Relaxed structures: Li7TaO6

In Li7TaO6, one O atom in 24 (6-fold site) was replaced by S or Se. All runs used one cell of 56 atoms, in which the atoms and the lattice relaxed.

Li7TaO6 (R3), relaxed in r2SCAN+D3(BJ):
{"group": "R3", "cell": {"a": 5.478, "c": 14.494}, "sites": [["Li", "3a", 0, 0, 0.9995], ["Li", "9b", 0.0557, 0.3402, 0.8719], ["Li", "9b", 0.0625, 0.6833, 0.1034], ["O", "9b", 0.0103, 0.7141, 0.5724], ["O", "9b", 0.0194, 0.3872, 0.4022], ["Ta", "3a", 0, 0, 0.6534]]}

Li7TaO6 (R3), relaxed in HSE12+SOC:
{"group": "R3", "cell": {"a": 5.5, "c": 14.537}, "sites": [["Li", "3a", 0, 0, 0.9985], ["Li", "9b", 0.0047, 0.3896, 0.4615], ["Li", "9b", 0.0168, 0.7298, 0.5632], ["O", "9b", 0.0493, 0.6761, 0.0943], ["O", "9b", 0.0564, 0.3546, 0.9316], ["Ta", "3a", 0, 0, 0.3471]]}

S substituting for O (6-fold site) in Li7TaO6 (R3), 1 in 24, relaxed in HSE06:
56
Lattice="-5.6322 -3.343 4.9517 5.4879 -3.1929 4.8863 0.058 6.4435 4.8583" pbc="T T T"
Li 0 0.032 0.037
Li -0.685 -1.639 3.044
Li 1.701 0.298 3.023
Li -1.069 1.299 3.237
O 1.136 -1.583 3.534
O -2.125 -0.319 3.486
O 0.98 1.961 3.465
Ta 0.143 3.37 4.576
Ta -2.885 -1.71 4.682
Ta 2.742 -1.578 4.709
Li -0.132 -3.26 4.997
O 1.739 -2.944 5.847
S -1.024 1.537 5.756
O -3.84 -3.051 5.897
O -1.26 -1.938 5.926
O 4.35 -1.79 5.908
O -3.583 -0.267 5.919
O 2.138 -0.105 5.917
O 1.673 3.121 5.886
O -0.615 4.727 5.855
Li -2.093 3.466 6.343
Li -2.067 -3.603 6.445
Li 3.56 -3.492 6.414
Li 0.6 -1.295 6.352
Li 4.012 0.111 6.373
Li 1.254 4.953 6.446
Li -4.933 -1.524 6.484
Li 1.061 1.341 6.469
Li -1.742 -0.324 6.618
Li 1.598 -3.027 7.794
Li 4.452 1.956 7.815
Li -0.767 -4.914 7.929
Li -3.432 -0.038 7.893
Li -3.812 2.901 7.856
Li -1.024 -2.084 8.03
Li 2.195 -0.017 7.971
Li 1.711 2.972 7.984
Li -1.182 1.754 8.056
O 4.046 0.138 8.296
O 1.037 -4.932 8.379
O 0.832 -1.435 8.431
O -4.73 1.396 8.405
O -1.951 3.4 8.384
O 3.625 3.512 8.361
O -2.105 -3.532 8.467
O -1.665 -0.204 8.48
O 0.752 1.353 8.47
Ta -0.043 -0.063 9.603
Li 2.328 -1.878 9.784
Li -2.797 -1.623 9.772
O -1.009 -1.401 10.804
O 1.535 -0.234 10.802
O -0.744 1.431 10.767
Li 1.163 1.659 11.244
Li -2.144 0.157 11.315
Li 0.707 -1.981 11.364

S substituting for O (6-fold site) in Li7TaO6 (R3), 1 in 24, relaxed in PBEsol:
56
Lattice="-5.6512 -3.3538 4.9451 5.5083 -3.2048 4.8807 0.0576 6.4653 4.8519" pbc="T T T"
Li 0.002 0.027 0.039
Li -0.688 -1.639 3.048
Li 1.701 0.295 3.03
Li -1.068 1.311 3.227
O 1.139 -1.594 3.527
O -2.129 -0.317 3.482
O 0.976 1.966 3.457
Ta 0.141 3.378 4.572
Ta -2.89 -1.713 4.678
Ta 2.751 -1.586 4.702
Li -0.127 -3.265 4.99
S -1.034 1.552 5.747
O 1.742 -2.956 5.843
O -3.854 -3.061 5.89
O -1.26 -1.943 5.922
O 4.365 -1.799 5.907
O -3.59 -0.263 5.917
O 2.144 -0.104 5.912
O 1.676 3.125 5.881
O -0.616 4.745 5.85
Li 0.616 -1.305 6.344
Li -2.097 3.48 6.322
Li -2.076 -3.615 6.425
Li 3.566 -3.505 6.396
Li 4.026 0.104 6.354
Li 1.263 4.963 6.426
Li -4.945 -1.524 6.462
Li 1.048 1.341 6.45
Li -1.739 -0.316 6.594
Li 1.601 -3.046 7.795
Li 4.465 1.959 7.817
Li -0.767 -4.926 7.929
Li -3.443 -0.034 7.897
Li -3.819 2.91 7.858
Li -1.026 -2.087 8.027
Li 2.202 -0.011 7.975
Li 1.721 2.982 7.976
Li -1.187 1.755 8.052
O 4.06 0.135 8.284
O 3.64 3.524 8.347
O 1.044 -4.946 8.365
O 0.838 -1.441 8.417
O -4.748 1.402 8.397
O -1.954 3.412 8.371
O -2.114 -3.542 8.455
O -1.67 -0.204 8.468
O 0.756 1.356 8.455
Ta -0.042 -0.066 9.591
Li 2.34 -1.884 9.777
Li -2.805 -1.637 9.768
O -1.017 -1.407 10.793
O 1.542 -0.239 10.794
O -0.745 1.438 10.753
Li 1.169 1.657 11.217
Li 0.704 -1.989 11.346
Li -2.147 0.161 11.287

S substituting for O (6-fold site) in Li7TaO6 (R3), 1 in 24, relaxed in r2SCAN:
56
Lattice="-5.6375 -3.3467 4.9548 5.4927 -3.1934 4.8909 0.0605 6.4474 4.862" pbc="T T T"
Li 0 0.029 0.034
Li -0.688 -1.637 3.046
Li 1.7 0.295 3.026
Li -1.065 1.3 3.235
O 1.133 -1.584 3.536
O -2.128 -0.317 3.486
O 0.984 1.96 3.464
Ta 0.144 3.371 4.581
Ta -2.888 -1.712 4.687
Ta 2.745 -1.578 4.714
Li -0.131 -3.26 4.997
S -1.02 1.535 5.761
O -3.846 -3.059 5.903
O 1.738 -2.95 5.854
O -1.259 -1.94 5.934
O 4.357 -1.79 5.918
O -3.589 -0.264 5.926
O 2.14 -0.1 5.925
O 1.681 3.123 5.894
O -0.616 4.735 5.863
Li -2.093 3.47 6.346
Li -2.07 -3.606 6.448
Li 3.561 -3.492 6.418
Li 0.603 -1.296 6.357
Li 4.017 0.111 6.376
Li 1.257 4.955 6.45
Li -4.935 -1.526 6.486
Li 1.065 1.345 6.477
Li -1.745 -0.324 6.621
Li 1.595 -3.034 7.801
Li 4.458 1.956 7.823
Li -0.77 -4.915 7.936
Li -3.435 -0.036 7.901
Li -3.81 2.902 7.864
Li -1.023 -2.084 8.035
Li 2.197 -0.013 7.98
Li 1.719 2.975 7.991
Li -1.182 1.751 8.064
O 4.049 0.139 8.3
O 1.033 -4.936 8.384
O 0.836 -1.437 8.433
O -4.732 1.4 8.41
O -1.948 3.399 8.387
O 3.634 3.514 8.365
O -2.108 -3.531 8.47
O -1.669 -0.206 8.486
O 0.756 1.357 8.475
Ta -0.042 -0.065 9.611
Li 2.333 -1.878 9.79
Li -2.798 -1.628 9.779
O -1.011 -1.407 10.815
O 1.541 -0.236 10.814
O -0.746 1.435 10.777
Li -2.142 0.156 11.322
Li 1.165 1.658 11.251
Li 0.708 -1.981 11.374

S substituting for O (6-fold site) in Li7TaO6 (R3), 1 in 24, relaxed in r2SCAN+D3(BJ):
56
Lattice="-5.5992 -3.3236 4.9186 5.4562 -3.1684 4.858 0.0631 6.4014 4.8289" pbc="T T T"
Li -0.687 -1.625 3.022
Li 1.691 0.289 3
Li -1.051 1.285 3.218
O 0.989 1.94 3.443
O 1.115 -1.568 3.515
O -2.112 -0.305 3.458
Ta 0.145 3.344 4.557
Ta -2.87 -1.701 4.655
Ta 2.728 -1.564 4.688
Li 5.454 -3.135 4.878
Li -0.132 -3.246 4.951
S -1.004 1.507 5.72
O 1.723 -2.937 5.813
O -0.615 4.703 5.831
O -3.822 -3.045 5.866
O -1.244 -1.927 5.895
O 4.337 -1.775 5.886
O -3.57 -0.255 5.889
O 2.126 -0.088 5.891
O 1.678 3.104 5.865
Li 0.587 -1.272 6.298
Li 3.996 0.115 6.335
Li -2.074 3.439 6.302
Li -2.055 -3.581 6.408
Li 3.539 -3.467 6.375
Li -4.904 -1.517 6.445
Li 1.066 1.347 6.442
Li 1.249 4.922 6.41
Li -1.74 -0.325 6.581
Li 1.584 -3.009 7.739
Li -3.417 -0.029 7.843
Li 4.433 1.937 7.769
Li -3.779 2.882 7.804
Li -0.769 -4.878 7.874
Li 2.181 -0.014 7.919
Li 1.715 2.959 7.944
Li -1.005 -2.07 7.974
Li -1.171 1.733 8.003
O 4.014 0.134 8.248
O 1.017 -4.901 8.323
O -1.926 3.368 8.323
O 3.62 3.483 8.31
O -2.088 -3.498 8.407
O 0.835 -1.427 8.365
O -1.667 -0.204 8.429
O -4.698 1.396 8.352
O 0.755 1.362 8.418
Ta -0.04 -0.064 9.547
Li 2.325 -1.86 9.71
Li -2.782 -1.612 9.697
O -1.002 -1.404 10.742
O 1.545 -0.235 10.739
O -0.742 1.431 10.707
Li -2.124 0.154 11.249
Li 1.164 1.648 11.173
Li 0.711 -1.964 11.294

S substituting for O (6-fold site) in Li7TaO6 (R3), 1 in 24, relaxed in HSE12+SOC:
56
Lattice="-5.6196 -3.336 4.9416 5.4761 -3.187 4.8762 0.0573 6.4308 4.8483" pbc="T T T"
Li 0 0.035 0.038
Li -0.682 -1.638 3.036
Li 1.7 0.301 3.015
Li -1.067 1.294 3.236
O 1.134 -1.579 3.524
O -2.12 -0.319 3.478
O 0.979 1.959 3.459
Ta 0.144 3.365 4.565
Ta -2.879 -1.707 4.672
Ta 2.736 -1.576 4.699
Li -0.133 -3.257 4.991
S -1.022 1.532 5.745
O 1.735 -2.938 5.836
O -0.611 4.715 5.842
O -3.831 -3.042 5.886
O -1.259 -1.935 5.915
O 4.339 -1.788 5.895
O -3.574 -0.267 5.907
O 2.134 -0.106 5.906
O 1.666 3.115 5.874
Li 0.595 -1.29 6.336
Li -2.091 3.458 6.332
Li -2.062 -3.596 6.435
Li 3.554 -3.487 6.401
Li 4.004 0.112 6.361
Li 1.252 4.945 6.435
Li -4.924 -1.519 6.473
Li 1.06 1.338 6.456
Li -1.737 -0.325 6.607
Li 1.597 -3.017 7.775
Li 4.442 1.953 7.798
Li -3.806 2.894 7.838
Li -0.765 -4.907 7.911
Li -3.423 -0.039 7.874
Li -1.02 -2.082 8.015
Li 2.192 -0.019 7.953
Li -1.18 1.753 8.038
Li 1.704 2.967 7.968
O 4.04 0.137 8.278
O 3.616 3.505 8.343
O 1.035 -4.924 8.361
O -2.1 -3.525 8.447
O 0.832 -1.431 8.414
O -4.72 1.391 8.387
O -1.947 3.393 8.365
O -1.662 -0.205 8.463
O 0.748 1.351 8.45
Ta -0.043 -0.062 9.584
Li 2.321 -1.874 9.765
Li -2.792 -1.615 9.75
O -0.742 1.429 10.746
O -1.007 -1.396 10.783
O 1.531 -0.234 10.781
Li 1.161 1.656 11.225
Li 0.705 -1.978 11.342
Li -2.142 0.158 11.294

Se substituting for O (6-fold site) in Li7TaO6 (R3), 1 in 24, relaxed in HSE06:
56
Lattice="-5.666 -3.3781 4.9715 5.4918 -3.1908 4.8967 0.0755 6.4576 4.8609" pbc="T T T"
Li 0.003 0.033 0.036
Li 1.713 0.316 3.034
Li -0.697 -1.649 3.056
Li -1.105 1.307 3.176
O 1.137 -1.558 3.549
O -2.165 -0.353 3.465
O 1.03 2.003 3.457
Ta 0.172 3.388 4.569
Ta -2.919 -1.733 4.676
Ta 2.744 -1.565 4.728
Li -0.156 -3.279 5.037
Se -0.994 1.416 5.746
O 1.729 -2.949 5.837
O -3.874 -3.079 5.902
O -1.298 -1.981 5.933
O 4.352 -1.796 5.935
O -3.621 -0.301 5.928
O 2.166 -0.101 5.944
O 1.696 3.148 5.895
O -0.603 4.719 5.861
Li 0.548 -1.225 6.323
Li 3.551 -3.518 6.403
Li 4.031 0.133 6.379
Li -2.088 3.452 6.36
Li -2.107 -3.629 6.461
Li -4.952 -1.553 6.504
Li 1.155 1.377 6.519
Li 1.267 4.971 6.463
Li -1.825 -0.438 6.695
Li 1.584 -3.029 7.769
Li 4.469 1.977 7.829
Li -0.8 -4.948 7.949
Li -3.448 -0.012 7.922
Li -3.827 2.89 7.863
Li 2.211 -0.032 8.009
Li 1.723 2.994 8.049
Li -1.006 -2.139 8.077
Li -1.197 1.738 8.118
O 4.076 0.159 8.305
O 1.006 -4.954 8.388
O 0.823 -1.448 8.448
O -4.746 1.389 8.43
O -1.963 3.388 8.388
O 3.646 3.533 8.38
O -2.127 -3.561 8.498
O -1.684 -0.235 8.527
O 0.763 1.345 8.516
Ta -0.047 -0.08 9.632
Li 2.266 -1.926 9.788
Li -2.797 -1.606 9.77
O -1.014 -1.418 10.838
O 1.527 -0.256 10.827
O -0.756 1.417 10.789
Li -2.159 0.143 11.349
Li 1.163 1.648 11.256
Li 0.688 -1.998 11.402

Se substituting for O (6-fold site) in Li7TaO6 (R3), 1 in 24, relaxed in r2SCAN:
56
Lattice="-5.6711 -3.3813 4.9738 5.497 -3.1911 4.901 0.078 6.4616 4.8645" pbc="T T T"
Li 0.003 0.03 0.033
Li 1.711 0.314 3.036
Li -0.701 -1.646 3.059
Li -1.097 1.307 3.179
O -2.168 -0.35 3.464
O 1.032 2.002 3.455
O 1.132 -1.558 3.551
Ta 0.173 3.388 4.574
Ta -2.922 -1.734 4.681
Ta 2.747 -1.565 4.732
Li -0.155 -3.277 5.033
O 1.728 -2.954 5.844
Se -0.991 1.419 5.754
O -3.88 -3.087 5.908
O -1.296 -1.982 5.941
O 4.361 -1.796 5.943
O -3.627 -0.298 5.935
O 1.704 3.15 5.902
O -0.604 4.728 5.868
O 2.169 -0.095 5.952
Li 0.555 -1.229 6.331
Li 3.552 -3.515 6.407
Li 4.037 0.131 6.383
Li -2.088 3.459 6.363
Li -2.109 -3.631 6.462
Li -4.955 -1.556 6.504
Li 1.158 1.38 6.526
Li 1.269 4.974 6.466
Li -1.827 -0.436 6.697
Li 1.581 -3.038 7.777
Li 4.476 1.977 7.837
Li -3.452 -0.012 7.929
Li -3.824 2.892 7.872
Li -0.803 -4.947 7.955
Li 2.214 -0.028 8.018
Li -1.006 -2.138 8.079
Li -1.197 1.735 8.129
Li 1.731 2.998 8.052
O 4.079 0.16 8.309
O 1.003 -4.957 8.391
O 0.828 -1.45 8.447
O -4.748 1.393 8.435
O -1.959 3.389 8.392
O 3.655 3.535 8.383
O -2.13 -3.559 8.499
O -1.689 -0.237 8.532
O 0.769 1.349 8.52
Ta -0.046 -0.082 9.639
Li 2.271 -1.924 9.792
Li -2.797 -1.615 9.778
O -1.015 -1.424 10.848
O 1.534 -0.258 10.838
O -0.758 1.421 10.796
Li 1.164 1.648 11.259
Li 0.691 -1.998 11.412
Li -2.155 0.142 11.353

Se substituting for O (6-fold site) in Li7TaO6 (R3), 1 in 24, relaxed in r2SCAN+D3(BJ):
56
Lattice="-5.6374 -3.3604 4.9395 5.4624 -3.1639 4.8701 0.0833 6.4156 4.8334" pbc="T T T"
Li -0.699 -1.636 3.039
Li 1.704 0.307 3.016
Li -1.099 1.293 3.149
O -2.158 -0.339 3.437
O 1.051 1.987 3.436
O 1.117 -1.538 3.535
Ta -2.908 -1.725 4.649
Ta 0.175 3.359 4.552
Ta 2.733 -1.549 4.711
Li -0.161 -3.272 4.996
Se -0.966 1.378 5.708
O 1.717 -2.945 5.798
O -0.603 4.691 5.841
O -3.86 -3.074 5.871
O -1.285 -1.971 5.901
O 4.342 -1.782 5.916
O -3.61 -0.29 5.898
O 2.157 -0.084 5.923
O 1.705 3.134 5.875
Li 0.521 -1.185 6.254
Li 4.018 0.14 6.341
Li -2.066 3.418 6.322
Li -2.099 -3.606 6.426
Li 3.531 -3.497 6.362
Li 1.264 4.94 6.43
Li -4.924 -1.549 6.468
Li 1.165 1.387 6.497
Li -1.832 -0.442 6.662
Li 1.569 -3.005 7.711
Li 4.455 1.958 7.787
Li -3.795 2.87 7.816
Li -0.803 -4.911 7.896
Li -3.434 0.007 7.876
Li -0.983 -2.128 8.025
Li 2.196 -0.03 7.959
Li 1.732 2.978 8.025
Li -1.18 1.717 8.061
O 0.986 -4.922 8.335
O 4.046 0.152 8.259
O -1.939 3.356 8.33
O 3.647 3.506 8.334
O -2.112 -3.529 8.442
O 0.826 -1.436 8.385
O -4.722 1.393 8.38
O -1.684 -0.228 8.479
O 0.767 1.356 8.469
Ta -0.044 -0.079 9.579
Li 2.267 -1.906 9.718
Li -2.788 -1.589 9.693
Li -0.174 -6.493 9.827
O -0.751 1.417 10.735
O -1.008 -1.419 10.779
O 1.54 -0.258 10.767
Li 1.17 1.637 11.19
Li 0.692 -1.98 11.335
Li -2.139 0.14 11.29

Se substituting for O (6-fold site) in Li7TaO6 (R3), 1 in 24, relaxed in HSE12+SOC:
56
Lattice="-5.6551 -3.3716 4.9606 5.48 -3.1837 4.8851 0.0756 6.4446 4.8501" pbc="T T T"
Li 0.003 0.037 0.037
Li 1.712 0.317 3.028
Li -0.694 -1.647 3.051
Li -1.111 1.303 3.166
O 1.037 2.001 3.45
O 1.137 -1.553 3.542
O -2.163 -0.353 3.455
Ta 0.174 3.382 4.558
Ta -2.916 -1.731 4.665
Ta 2.739 -1.562 4.719
Li -0.16 -3.28 5.031
Se -0.991 1.405 5.729
O 1.726 -2.943 5.82
O -0.601 4.708 5.85
O -3.867 -3.072 5.89
O -1.297 -1.979 5.918
O 4.341 -1.794 5.923
O -3.613 -0.301 5.914
O 2.161 -0.103 5.932
O 1.692 3.142 5.882
Li 0.535 -1.212 6.296
Li -2.084 3.441 6.348
Li -2.104 -3.621 6.449
Li 3.544 -3.515 6.386
Li 4.022 0.136 6.364
Li -4.942 -1.55 6.493
Li 1.156 1.375 6.504
Li 1.265 4.961 6.451
Li -1.825 -0.443 6.684
Li 1.582 -3.014 7.746
Li 4.46 1.974 7.811
Li -3.821 2.884 7.844
Li -0.799 -4.939 7.93
Li -3.441 -0.007 7.902
Li 2.205 -0.035 7.988
Li 1.718 2.986 8.039
Li -1.001 -2.139 8.063
Li -1.193 1.736 8.095
O 4.068 0.156 8.283
O 1.002 -4.946 8.369
O 0.82 -1.442 8.43
O -4.738 1.388 8.409
O -1.96 3.381 8.367
O 3.638 3.527 8.362
O -2.123 -3.556 8.479
O -1.68 -0.232 8.509
O 0.757 1.343 8.496
Ta -0.049 -0.078 9.611
Li -2.795 -1.591 9.742
Li 2.258 -1.921 9.766
O -1.014 -1.412 10.814
O 1.524 -0.256 10.803
O -0.753 1.414 10.767
Li 1.163 1.644 11.235
Li -2.157 0.144 11.328
Li 0.685 -1.994 11.375
